Computed properties of Ga5PN3Sb (R3m)

This crystal was modelled from B5PAs3Sb (R3m; itself made from BAs by substitution) by replacing B by Ga, then replacing As by N.

We optimised the atoms and lattice with plane-wave r2SCAN, keeping the symmetry. For comparison we relaxed it with the hybrid HSE06, PBEsol and the machine-learned potential PET-OMAD-S.

Computing times, on virtual CPUs of a shared AMD EPYC server
Method | k-points | One run
r2SCAN | 9×9×9 | 2.6 min on 1 CPU
PBEsol | 9×9×9 | 1.7 min on 1 CPU
HSE06 | 9×9×9 | 79 s on 16 CPUs
HSE12s | 9×9×9 | 90 s on 16 CPUs
PET-OMAD-S | n/a | under 1 s on 1 CPU
One run is the wall time to compute the 10-atom cell from scratch, at fixed geometry with those k-points, plus any analysis of its bands, orbitals and charges, which differs between methods.

An atom moved by 1.0 Å as the cell relaxed, so its bonds may not be those that it was built with. The cell's proportions changed by 28% as it relaxed. A machine-learned potential finds that this structure, once disturbed, distorts and gains at least 5 meV per atom. The formation energy's elemental references include orthorhombic P. HSE06 tends to make a metal's bands too wide and its moments too large, so a GGA is often nearer to measurement. The density of states is a broadened average over interpolated bands, and can be 20% or more from the value at the Fermi level itself.

The crystal is trigonal, R3m (No. 160, hexagonal axes), with a = 3.283 Å, c = 52.712 Å. Its sites are Ga 3a (0, 0, 0.0383), 3a (0, 0, 0.4389), 3a (0, 0, 0.8217), 3a (0, 0, 0.2736), 3a (0, 0, 0.6563); P 3a (0, 0, 0.3937); N 3a (0, 0, 0.0019), 3a (0, 0, 0.7828), 3a (0, 0, 0.6199); Sb 3a (0, 0, 0.2229).

Method | Formation energy (eV/atom) | Volume per atom (Å³) | Density of states at E_F (states/eV per atom) | Highest phonon at Γ (cm⁻¹)
r2SCAN | −0.219 | 16.40 | 0.13 | 704
HSE06 | −0.160 | 16.28 | 0.12 | n/a
PBEsol | −0.192 | 15.78 | 0.16 | 686
PET-OMAD-S | −0.210 | 15.76 | n/a | 670

It has no band gap in r2SCAN. It has none in HSE06 or HSE12s either.

At 0 K, r2SCAN finds no imaginary vibration at the zone centre, though PET-OMAD-S finds almost no stiffness against one strain.